Relaxed structures: La2Rh2Cd

In La2Rh2Cd, every Cd atom was replaced by Li or In. Each began in the structure of La2Rh2Cd, and the atoms and the lattice relaxed within its symmetry.

La2Rh2Cd (P4/mbm), relaxed in r2SCAN (VASP):
{"group": "P4/mbm", "cell": {"a": 7.758, "c": 3.882}, "sites": [["Cd", "2a", 0, 0, 0], ["La", "4h", 0.1656, 0.6656, 0.5], ["Rh", "4g", 0.1402, 0.3598, 0]]}

La2Rh2Cd (P4/mbm), relaxed in RPBE (SIESTA):
{"group": "P4/mbm", "cell": {"a": 7.826, "c": 3.963}, "sites": [["Cd", "2a", 0, 0, 0], ["La", "4h", 0.1679, 0.6679, 0.5], ["Rh", "4g", 0.1356, 0.3644, 0]]}

La2Rh2Li (P4/mbm), relaxed in PBEsol (VASP):
{"group": "P4/mbm", "cell": {"a": 7.66, "c": 3.771}, "sites": [["La", "4h", 0.1649, 0.6649, 0.5], ["Li", "2a", 0, 0, 0], ["Rh", "4g", 0.1365, 0.3635, 0]]}

La2Rh2Li (P4/mbm), relaxed in RPBE (SIESTA):
{"group": "P4/mbm", "cell": {"a": 7.837, "c": 3.896}, "sites": [["La", "4h", 0.1665, 0.6665, 0.5], ["Li", "2a", 0, 0, 0], ["Rh", "4g", 0.1354, 0.3646, 0]]}

La2Rh2In (P4/mbm), relaxed in RPBE (SIESTA):
{"group": "P4/mbm", "cell": {"a": 7.8, "c": 4.006}, "sites": [["In", "2a", 0, 0, 0], ["La", "4h", 0.1702, 0.6702, 0.5], ["Rh", "4g", 0.1339, 0.3661, 0]]}

La2Rh2In (P4/mbm), held on the lattice of La2Rh2Cd, relaxed in r2SCAN (VASP):
{"group": "P4/mbm", "cell": {"a": 7.758, "c": 3.882}, "sites": [["In", "2a", 0, 0, 0], ["La", "4h", 0.1685, 0.6685, 0.5], ["Rh", "4g", 0.1375, 0.3625, 0]]}

La2Rh2In (P4/mbm), held on the lattice of La2Rh2Cd, relaxed in PBEsol (VASP):
{"group": "P4/mbm", "cell": {"a": 7.595, "c": 3.885}, "sites": [["In", "2a", 0, 0, 0], ["La", "4h", 0.1688, 0.6688, 0.5], ["Rh", "4g", 0.1356, 0.3644, 0]]}

La2Rh2In (P4/mbm), held on the lattice of La2Rh2Cd, relaxed in RPBE (SIESTA):
{"group": "P4/mbm", "cell": {"a": 7.825, "c": 3.963}, "sites": [["In", "2a", 0, 0, 0], ["La", "4h", 0.1696, 0.6696, 0.5], ["Rh", "4g", 0.1345, 0.3655, 0]]}
